Computed properties of Ga5Al3Se6S2 (P3m1)

The starting structure is that of GaSe (P6_3mc), with 1/4 of the Se replaced by S and 3/8 of the Ga replaced by Al in one ordered arrangement.

Method
Structure relaxed by PBE+D3(BJ) in the program GPAW. Also run on that structure: the hybrid HSE06@PBE (GPAW). Relaxed separately: the machine-learned potential SevenNet-0+D3(BJ).

Computing times, on virtual CPUs of a shared server
Method | k-points | One run
PBE+D3(BJ) (GPAW) | 8×8×1 | 1.8 min on 2 CPUs
r2SCAN+D3(BJ) (VASP) | 8×8×1 | not given
HSE06@PBE (GPAW) | 4×4×1 | 84 s on 4 CPUs
SevenNet-0+D3(BJ) | n/a | under 1 s on 1 CPU
One run is the wall time to compute the 16-atom cell from scratch, at fixed geometry with those k-points, plus any analysis of its bands, orbitals and charges, which differs between methods.

The formation energy's elemental references include the S8 molecule.

Structure
The crystal is trigonal (P3m1). Its primitive cell in fractional coordinates:
a, b, c = 3.718, 3.718, 31.855 Å; α, β, γ = 90°, 90°, 120°
Al 0.6667 0.3333 0.2129
Al 0 0 0.7122
Al 0 0 0.7927
S 0 0 0.9286
S 0.3333 0.6667 0.3246
Ga 0.3333 0.6667 0.5372
Ga 0.3333 0.6667 0.0383
Ga 0.6667 0.3333 0.2915
Ga 0.3333 0.6667 0.9613
Ga 0.3333 0.6667 0.4604
Se 0.3333 0.6667 0.6752
Se 0 0 0.0765
Se 0.3333 0.6667 0.1761
Se 0.6667 0.3333 0.5754
Se 0.3333 0.6667 0.8298
Se 0.6667 0.3333 0.4223

Properties
Property | Method and value
Band gap (eV) | PBE+D3(BJ) gives 1.00, HSE06@PBE gives 1.66
Formation energy (eV/atom) | PBE+D3(BJ) gives −0.634, SevenNet-0+D3(BJ) gives −0.652
Volume per atom (Å³) | PBE+D3(BJ) gives 23.83, SevenNet-0+D3(BJ) gives 24.04
Bulk modulus (GPa) | SevenNet-0+D3(BJ) gives 28

Stability
At 0 K, SevenNet-0+D3(BJ) finds no imaginary vibration in a supercell of 64 atoms.